Relaxed structures: Ge3Si7

One point defect at a time was put into Ge3Si7: Si vacancy (site 3 of 4); Ge-on-Si antisite (site 3 of 4). The perfect cell has 30 atoms. Its lattice was held, and the atoms relaxed.

Ge3Si7 (C2), relaxed in r2SCAN (VASP):
{"group": "C2", "cell": {"a": 12.3, "b": 5.501, "c": 8.698, "beta": 135.0}, "sites": [["Ge", "2a", 0, 0.4003, 0], ["Ge", "4c", 0.099, 0.9, 0.3999], ["Si", "2b", 0, 0.6413, 0.5], ["Si", "4c", 0.104, 0.15, 0.9029], ["Si", "4c", 0.1999, 0.3999, 0.8008], ["Si", "4c", 0.2014, 0.6543, 0.2989]]}

A neutral Si vacancy (site 3 of 4) in Ge3Si7 (C2), 30-atom cell, relaxed in r2SCAN (VASP):
29
Lattice="-6.15 0 -6.1502 6.1503 0 -6.1505 -0.0001 -8.2512 6.1504" pbc="T T T"
Si 1.16 -0.837 -9.809
Si 0.606 -4.93 -7.994
Si -3.688 -0.857 -7.399
Si 2.365 -3.498 -7.324
Ge -1.648 -2.014 -6.84
Si 0 -6.277 -6.15
Ge 1.648 -2.014 -5.46
Si -2.364 -3.498 -4.977
Si 3.688 -0.857 -4.902
Si -0.605 -4.93 -4.307
Si 5.516 -2.237 -4.308
Si 1.227 -3.594 -3.684
Ge -3.075 -7.675 -3.075
Ge 3.075 -5.056 -3.075
Ge -3.075 -2.191 -3.075
Si -1.225 -6.303 -2.465
Si 4.923 -3.594 -2.466
Si -1.16 -0.837 -2.491
Si 0.451 -7.821 -1.801
Si 0.635 -2.237 -1.843
Si 2.346 -6.466 -1.208
Ge 4.316 -7.717 -0.614
Ge -1.88 -4.922 -0.588
Si 0 -3.543 0
Ge -4.316 -7.717 0.614
Ge 1.88 -4.922 0.588
Si -2.346 -6.466 1.208
Si -0.451 -7.821 1.801
Si 1.225 -6.303 2.465

A neutral Si vacancy (site 3 of 4) in Ge3Si7 (C2), 30-atom cell, relaxed in PBE (GPAW):
29
Lattice="-6.2111 0 -6.2109 6.2119 0 -6.2117 -0.0004 -8.3341 6.2113" pbc="T T T"
Si 1.163 -0.842 -9.896
Si 0.611 -4.984 -8.082
Si -3.698 -0.884 -7.456
Ge -1.601 -2.032 -6.857
Si 0 -6.328 -6.211
Ge 1.602 -2.032 -5.565
Si -2.388 -3.554 -5.02
Si 3.699 -0.884 -4.967
Si 5.562 -2.252 -4.353
Si -0.61 -4.984 -4.341
Si 1.225 -3.614 -3.727
Ge -3.106 -7.768 -3.105
Ge 3.106 -5.075 -3.106
Ge -3.106 -2.22 -3.105
Si -1.222 -6.38 -2.493
Si 4.987 -3.614 -2.484
Si -1.163 -0.842 -2.526
Si 0.65 -2.252 -1.859
Si 0.479 -7.889 -1.804
Si 2.372 -6.522 -1.232
Si -3.823 -3.554 -1.191
Ge 4.361 -7.792 -0.623
Ge -1.893 -4.978 -0.599
Si 0 -3.568 0
Ge -4.361 -7.792 0.623
Ge 1.893 -4.978 0.599
Si -2.372 -6.522 1.232
Si -0.479 -7.889 1.804
Si 1.222 -6.38 2.493

A neutral Ge-on-Si antisite (site 3 of 4) in Ge3Si7 (C2), 30-atom cell, relaxed in r2SCAN (VASP):
30
Lattice="-6.15 0 -6.1502 6.1503 0 -6.1505 -0.0001 -8.2512 6.1504" pbc="T T T"
Si 1.207 -0.825 -9.831
Si 0.611 -4.947 -7.995
Si -3.722 -0.849 -7.394
Ge -1.863 -2.222 -6.777
Si 0 -6.28 -6.15
Ge 0 -0.773 -6.15
Ge 1.863 -2.222 -5.523
Si -2.443 -3.604 -4.914
Si 3.722 -0.849 -4.907
Si -0.611 -4.947 -4.305
Si 5.548 -2.198 -4.299
Si 1.199 -3.579 -3.666
Ge -3.075 -7.702 -3.075
Ge 3.075 -4.952 -3.075
Ge -3.075 -2.203 -3.075
Si -1.198 -6.322 -2.486
Si 4.952 -3.579 -2.484
Si -1.206 -0.825 -2.47
Si 0.621 -7.681 -1.88
Si 0.603 -2.198 -1.852
Si 2.442 -6.346 -1.237
Si -3.707 -3.604 -1.236
Ge 4.314 -7.702 -0.609
Ge -1.828 -4.955 -0.617
Si 0 -3.527 0
Ge -4.314 -7.702 0.609
Ge 1.828 -4.955 0.617
Si -2.442 -6.346 1.237
Si -0.621 -7.681 1.88
Si 1.198 -6.322 2.486

A neutral Ge-on-Si antisite (site 3 of 4) in Ge3Si7 (C2), 30-atom cell, relaxed in PBE (GPAW):
30
Lattice="-6.2111 0 -6.2109 6.2119 0 -6.2117 -0.0004 -8.3341 6.2113" pbc="T T T"
Si 1.213 -0.833 -9.926
Si 0.616 -4.995 -8.075
Si -3.765 -0.863 -7.47
Ge -1.882 -2.246 -6.846
Si 0 -6.332 -6.211
Ge 0 -0.773 -6.211
Ge 1.882 -2.246 -5.576
Si -2.463 -3.647 -4.961
Si 3.766 -0.863 -4.953
Si -0.615 -4.995 -4.348
Si 5.606 -2.22 -4.34
Si 1.203 -3.615 -3.698
Ge -3.106 -7.779 -3.105
Ge 3.106 -5.001 -3.106
Ge -3.106 -2.226 -3.105
Si -1.203 -6.384 -2.517
Si 5.009 -3.615 -2.514
Si -1.212 -0.833 -2.496
Si 0.627 -7.755 -1.906
Si 0.606 -2.22 -1.872
Si 2.461 -6.415 -1.251
Si -3.748 -3.647 -1.25
Ge 4.36 -7.78 -0.614
Ge -1.842 -5.005 -0.624
Si 0 -3.551 0
Ge -4.36 -7.78 0.614
Ge 1.842 -5.005 0.624
Si -2.461 -6.415 1.251
Si -0.627 -7.755 1.906
Si 1.203 -6.384 2.517
